Relaxed structures: SrPt2As2

Biaxial strain was applied to SrPt2As2 in the (001) plane. Positive strain is tensile. Indices refer to the conventional cell of the ordered crystal (P4/nmm). The atoms and the rest of the lattice relaxed, so that the only stress is the imposed one.

SrPt2As2 (P4/nmm), unstable to distortion according to a learned potential, relaxed in PBEsol (VASP):
{"group": "P4/nmm", "origin": 2, "cell": {"a": 4.433, "c": 9.971}, "sites": [["As", "2b", 0.25, 0.75, 0.5], ["As", "2c", 0.25, 0.25, 0.8697], ["Pt", "2a", 0.25, 0.75, 0], ["Pt", "2c", 0.25, 0.25, 0.6218], ["Sr", "2c", 0.25, 0.25, 0.2504]]}

SrPt2As2 (P4/nmm), -3% biaxial strain in the (001) plane, relaxed in PBEsol (VASP):
{"group": "P4/nmm", "origin": 2, "cell": {"a": 4.299, "c": 10.359}, "sites": [["As", "2b", 0.25, 0.75, 0.5], ["As", "2c", 0.25, 0.25, 0.8644], ["Pt", "2a", 0.25, 0.75, 0], ["Pt", "2c", 0.25, 0.25, 0.6264], ["Sr", "2c", 0.25, 0.25, 0.2488]]}

SrPt2As2 (P4/nmm), -1.5% biaxial strain in the (001) plane, relaxed in PBEsol (VASP):
{"group": "P4/nmm", "origin": 2, "cell": {"a": 4.366, "c": 10.157}, "sites": [["As", "2b", 0.25, 0.75, 0.5], ["As", "2c", 0.25, 0.25, 0.867], ["Pt", "2a", 0.25, 0.75, 0], ["Pt", "2c", 0.25, 0.25, 0.6241], ["Sr", "2c", 0.25, 0.25, 0.2497]]}

SrPt2As2 (P4/nmm), +1.5% biaxial strain in the (001) plane, relaxed in PBEsol (VASP):
{"group": "P4/nmm", "origin": 2, "cell": {"a": 4.499, "c": 9.794}, "sites": [["As", "2b", 0.25, 0.75, 0.5], ["As", "2c", 0.25, 0.25, 0.8721], ["Pt", "2a", 0.25, 0.75, 0], ["Pt", "2c", 0.25, 0.25, 0.619], ["Sr", "2c", 0.25, 0.25, 0.2511]]}

SrPt2As2 (P4/nmm), +3% biaxial strain in the (001) plane, relaxed in PBEsol (VASP):
{"group": "P4/nmm", "origin": 2, "cell": {"a": 4.565, "c": 9.607}, "sites": [["As", "2b", 0.25, 0.75, 0.5], ["As", "2c", 0.25, 0.25, 0.8754], ["Pt", "2a", 0.25, 0.75, 0], ["Pt", "2c", 0.25, 0.25, 0.616], ["Sr", "2c", 0.25, 0.25, 0.2524]]}

SrPt2As2 (P4/nmm), +3% biaxial strain in the (001) plane, other dimensions held, relaxed in PBEsol (VASP):
{"group": "P4/nmm", "origin": 2, "cell": {"a": 4.565, "c": 9.972}, "sites": [["As", "2b", 0.25, 0.75, 0.5], ["As", "2c", 0.25, 0.25, 0.8732], ["Pt", "2a", 0.25, 0.75, 0], ["Pt", "2c", 0.25, 0.25, 0.6177], ["Sr", "2c", 0.25, 0.25, 0.2502]]}
